Relaxed structures: Sc2Ru4GaAl

In Sc2Ru4GaAl, one Ga atom in 4 was replaced by Cd or Sn. All runs used one cell of 32 atoms, in which the atoms and the lattice relaxed.

Sc2Ru4GaAl (P4/mmm), relaxed in HSE06:
{"group": "P4/mmm", "cell": {"a": 4.363, "c": 6.172}, "sites": [["Al", "1c", 0.5, 0.5, 0], ["Ga", "1b", 0, 0, 0.5], ["Ru", "4i", 0, 0.5, 0.2493], ["Sc", "1a", 0, 0, 0], ["Sc", "1d", 0.5, 0.5, 0.5]]}

Sc2Ru4GaAl (P4/mmm), relaxed in HSE03:
{"group": "P4/mmm", "cell": {"a": 4.365, "c": 6.176}, "sites": [["Al", "1c", 0.5, 0.5, 0], ["Ga", "1b", 0, 0, 0.5], ["Ru", "4i", 0, 0.5, 0.2491], ["Sc", "1a", 0, 0, 0], ["Sc", "1d", 0.5, 0.5, 0.5]]}

Cd substituting for Ga in Sc2Ru4GaAl (P4/mmm), 1 in 4, relaxed in r2SCAN:
{"group": "I4/mmm", "cell": {"a": 8.775, "c": 12.427}, "sites": [["Al", "8f", 0.25, 0.25, 0.25], ["Cd", "2a", 0, 0, 0], ["Ga", "2b", 0, 0, 0.5], ["Ga", "4c", 0, 0.5, 0], ["Ru", "16n", 0, 0.2501, 0.3744], ["Ru", "16n", 0, 0.2571, 0.1291], ["Sc", "4d", 0, 0.5, 0.25], ["Sc", "4e", 0, 0, 0.2514], ["Sc", "8h", 0.2485, 0.2485, 0.5]]}

Cd substituting for Ga in Sc2Ru4GaAl (P4/mmm), 1 in 4, relaxed in PBEsol:
{"group": "I4/mmm", "cell": {"a": 8.725, "c": 12.354}, "sites": [["Al", "8f", 0.25, 0.25, 0.25], ["Cd", "2a", 0, 0, 0], ["Ga", "2b", 0, 0, 0.5], ["Ga", "4c", 0, 0.5, 0], ["Ru", "16n", 0, 0.2501, 0.3745], ["Ru", "16n", 0, 0.2568, 0.1288], ["Sc", "4d", 0, 0.5, 0.25], ["Sc", "4e", 0, 0, 0.251], ["Sc", "8h", 0.2489, 0.2489, 0.5]]}

Cd substituting for Ga in Sc2Ru4GaAl (P4/mmm), 1 in 4, relaxed in HSE06:
{"group": "I4/mmm", "cell": {"a": 8.76, "c": 12.405}, "sites": [["Al", "8f", 0.25, 0.25, 0.25], ["Cd", "2a", 0, 0, 0], ["Ga", "2b", 0, 0, 0.5], ["Ga", "4c", 0, 0.5, 0], ["Ru", "16n", 0, 0.2505, 0.3741], ["Ru", "16n", 0, 0.2574, 0.1294], ["Sc", "4d", 0, 0.5, 0.25], ["Sc", "4e", 0, 0, 0.2519], ["Sc", "8h", 0.2482, 0.2482, 0.5]]}

Sn substituting for Ga in Sc2Ru4GaAl (P4/mmm), 1 in 4, relaxed in r2SCAN:
{"group": "I4/mmm", "cell": {"a": 8.779, "c": 12.423}, "sites": [["Al", "8f", 0.25, 0.25, 0.25], ["Ga", "2b", 0, 0, 0.5], ["Ga", "4c", 0, 0.5, 0], ["Ru", "16n", 0, 0.2502, 0.3745], ["Ru", "16n", 0, 0.2543, 0.1274], ["Sc", "4d", 0, 0.5, 0.25], ["Sc", "4e", 0, 0, 0.2519], ["Sc", "8h", 0.2479, 0.2479, 0.5], ["Sn", "2a", 0, 0, 0]]}

Sn substituting for Ga in Sc2Ru4GaAl (P4/mmm), 1 in 4, relaxed in PBEsol:
{"group": "I4/mmm", "cell": {"a": 8.73, "c": 12.354}, "sites": [["Al", "8f", 0.25, 0.25, 0.25], ["Ga", "2b", 0, 0, 0.5], ["Ga", "4c", 0, 0.5, 0], ["Ru", "16n", 0, 0.2501, 0.3746], ["Ru", "16n", 0, 0.2544, 0.1274], ["Sc", "4d", 0, 0.5, 0.25], ["Sc", "4e", 0, 0, 0.2518], ["Sc", "8h", 0.248, 0.248, 0.5], ["Sn", "2a", 0, 0, 0]]}

Sn substituting for Ga in Sc2Ru4GaAl (P4/mmm), 1 in 4, relaxed in HSE06:
{"group": "I4/mmm", "cell": {"a": 8.762, "c": 12.398}, "sites": [["Al", "8f", 0.25, 0.25, 0.25], ["Ga", "2b", 0, 0, 0.5], ["Ga", "4c", 0, 0.5, 0], ["Ru", "16n", 0, 0.2503, 0.3745], ["Ru", "16n", 0, 0.2537, 0.1271], ["Sc", "4d", 0, 0.5, 0.25], ["Sc", "4e", 0, 0, 0.2519], ["Sc", "8h", 0.2479, 0.2479, 0.5], ["Sn", "2a", 0, 0, 0]]}

Sn substituting for Ga in Sc2Ru4GaAl (P4/mmm), 1 in 4, relaxed in HSE03:
{"group": "I4/mmm", "cell": {"a": 8.767, "c": 12.406}, "sites": [["Al", "8f", 0.25, 0.25, 0.25], ["Ga", "2b", 0, 0, 0.5], ["Ga", "4c", 0, 0.5, 0], ["Ru", "16n", 0, 0.2502, 0.3743], ["Ru", "16n", 0, 0.2536, 0.1272], ["Sc", "4d", 0, 0.5, 0.25], ["Sc", "4e", 0, 0, 0.2519], ["Sc", "8h", 0.2479, 0.2479, 0.5], ["Sn", "2a", 0, 0, 0]]}
